Relaxed structures: HfNbZn6

In HfNbZn6, every Hf atom was replaced by Mn or Ta. Each began in the structure of HfNbZn6, and the atoms and the lattice relaxed within its symmetry.

HfNbZn6 (P4/mmm), relaxed in PBEsol:
{"group": "P4/mmm", "cell": {"a": 3.922, "c": 7.864}, "sites": [["Hf", "1a", 0, 0, 0], ["Nb", "1b", 0, 0, 0.5], ["Zn", "1c", 0.5, 0.5, 0], ["Zn", "1d", 0.5, 0.5, 0.5], ["Zn", "4i", 0, 0.5, 0.256]]}

HfNbZn6 (P4/mmm), relaxed in r2SCAN+rVV10:
{"group": "P4/mmm", "cell": {"a": 3.932, "c": 7.873}, "sites": [["Hf", "1a", 0, 0, 0], ["Nb", "1b", 0, 0, 0.5], ["Zn", "1c", 0.5, 0.5, 0], ["Zn", "1d", 0.5, 0.5, 0.5], ["Zn", "4i", 0, 0.5, 0.2561]]}

HfNbZn6 (P4/mmm), relaxed in HSE12s:
{"group": "P4/mmm", "cell": {"a": 4.003, "c": 7.96}, "sites": [["Hf", "1a", 0, 0, 0], ["Nb", "1b", 0, 0, 0.5], ["Zn", "1c", 0.5, 0.5, 0], ["Zn", "1d", 0.5, 0.5, 0.5], ["Zn", "4i", 0, 0.5, 0.2591]]}

HfNbZn6 (P4/mmm), relaxed in HSE06:
{"group": "P4/mmm", "cell": {"a": 3.993, "c": 7.932}, "sites": [["Hf", "1a", 0, 0, 0], ["Nb", "1b", 0, 0, 0.5], ["Zn", "1c", 0.5, 0.5, 0], ["Zn", "1d", 0.5, 0.5, 0.5], ["Zn", "4i", 0, 0.5, 0.2586]]}

MnNbZn6 (P4/mmm), spin-polarized, relaxed in PBEsol:
{"group": "P4/mmm", "cell": {"a": 3.853, "c": 7.415}, "sites": [["Mn", "1a", 0, 0, 0], ["Nb", "1b", 0, 0, 0.5], ["Zn", "1c", 0.5, 0.5, 0], ["Zn", "1d", 0.5, 0.5, 0.5], ["Zn", "4i", 0, 0.5, 0.2381]]}

MnNbZn6 (P4/mmm), spin-polarized, relaxed in r2SCAN+rVV10:
{"group": "P4/mmm", "cell": {"a": 3.909, "c": 7.404}, "sites": [["Mn", "1a", 0, 0, 0], ["Nb", "1b", 0, 0, 0.5], ["Zn", "1c", 0.5, 0.5, 0], ["Zn", "1d", 0.5, 0.5, 0.5], ["Zn", "4i", 0, 0.5, 0.2415]]}

MnNbZn6 (P4/mmm), spin-polarized, relaxed in HSE12s (doubtful):
{"group": "P4/mmm", "cell": {"a": 4.053, "c": 7.51}, "sites": [["Mn", "1a", 0, 0, 0], ["Nb", "1b", 0, 0, 0.5], ["Zn", "1c", 0.5, 0.5, 0], ["Zn", "1d", 0.5, 0.5, 0.5], ["Zn", "4i", 0, 0.5, 0.2506]]}

MnNbZn6 (P4/mmm), spin-polarized, relaxed in HSE06:
{"group": "P4/mmm", "cell": {"a": 4.022, "c": 7.452}, "sites": [["Mn", "1a", 0, 0, 0], ["Nb", "1b", 0, 0, 0.5], ["Zn", "1c", 0.5, 0.5, 0], ["Zn", "1d", 0.5, 0.5, 0.5], ["Zn", "4i", 0, 0.5, 0.2477]]}

TaNbZn6 (P4/mmm), relaxed in PBEsol:
{"group": "P4/mmm", "cell": {"a": 3.872, "c": 7.746}, "sites": [["Nb", "1b", 0, 0, 0.5], ["Ta", "1a", 0, 0, 0], ["Zn", "1c", 0.5, 0.5, 0], ["Zn", "1d", 0.5, 0.5, 0.5], ["Zn", "4i", 0, 0.5, 0.25]]}

TaNbZn6 (P4/mmm), relaxed in r2SCAN+rVV10:
{"group": "P4/mmm", "cell": {"a": 3.88, "c": 7.755}, "sites": [["Nb", "1b", 0, 0, 0.5], ["Ta", "1a", 0, 0, 0], ["Zn", "1c", 0.5, 0.5, 0], ["Zn", "1d", 0.5, 0.5, 0.5], ["Zn", "4i", 0, 0.5, 0.2497]]}

TaNbZn6 (P4/mmm), relaxed in HSE12s:
{"group": "P4/mmm", "cell": {"a": 3.931, "c": 7.858}, "sites": [["Nb", "1b", 0, 0, 0.5], ["Ta", "1a", 0, 0, 0], ["Zn", "1c", 0.5, 0.5, 0], ["Zn", "1d", 0.5, 0.5, 0.5], ["Zn", "4i", 0, 0.5, 0.2505]]}

TaNbZn6 (P4/mmm), relaxed in HSE06:
{"group": "P4/mmm", "cell": {"a": 3.922, "c": 7.842}, "sites": [["Nb", "1b", 0, 0, 0.5], ["Ta", "1a", 0, 0, 0], ["Zn", "1c", 0.5, 0.5, 0], ["Zn", "1d", 0.5, 0.5, 0.5], ["Zn", "4i", 0, 0.5, 0.2503]]}
